Tetragonal HfSnTe4 from first principles

This crystal was built from HfTiS4 (P-4m2; itself made from HfO2 by substitution) by replacing Ti by Sn, then replacing S by Te.

The geometry is from PBEsol (VASP, 520 eV cutoff) under symmetry constraints. Single-point runs followed with LAK (VASP).

Computing times, on virtual CPUs of a shared server
Method | k-points | One run
PBEsol (VASP) | 7×7×5 | 2.8 min on 1 CPU
LAK (VASP) | 7×7×5 | 6.1 min on 1 CPU
One run is the wall time to compute the 6-atom cell from scratch, at fixed geometry with those k-points, plus any analysis of its bands, orbitals and charges, which differs between methods.

A machine-learned potential finds that this structure, once disturbed, distorts and gains at least 189 meV per atom. The density of states is a broadened average over interpolated bands, and can be 20% or more from the value at the Fermi level itself.

data_HfSnTe4
_symmetry_space_group_name_H-M 'P-4m2'
_symmetry_Int_Tables_number 115
_cell_length_a 4.922
_cell_length_b 4.922
_cell_length_c 7.548
_cell_angle_alpha 90
_cell_angle_beta 90
_cell_angle_gamma 90
loop_
_atom_site_label
_atom_site_fract_x
_atom_site_fract_y
_atom_site_fract_z
Te1 0.5 0 0.2768
Te2 0 0.5 0.185
Sn1 0.5 0.5 0.5
Hf1 0 0 0

The machine-learned potential MACE-MPA-0 relaxes the crystal into a higher symmetry, or very nearly so.

Property | PBEsol | LAK
Formation energy (eV/atom) | −0.272 | n/a
Volume per atom (Å³) | 30.48 | n/a
Density of states at E_F (states/eV per atom) | 0.53 | 0.39

It has no band gap in PBEsol, and the states at the Fermi level are mainly Te p.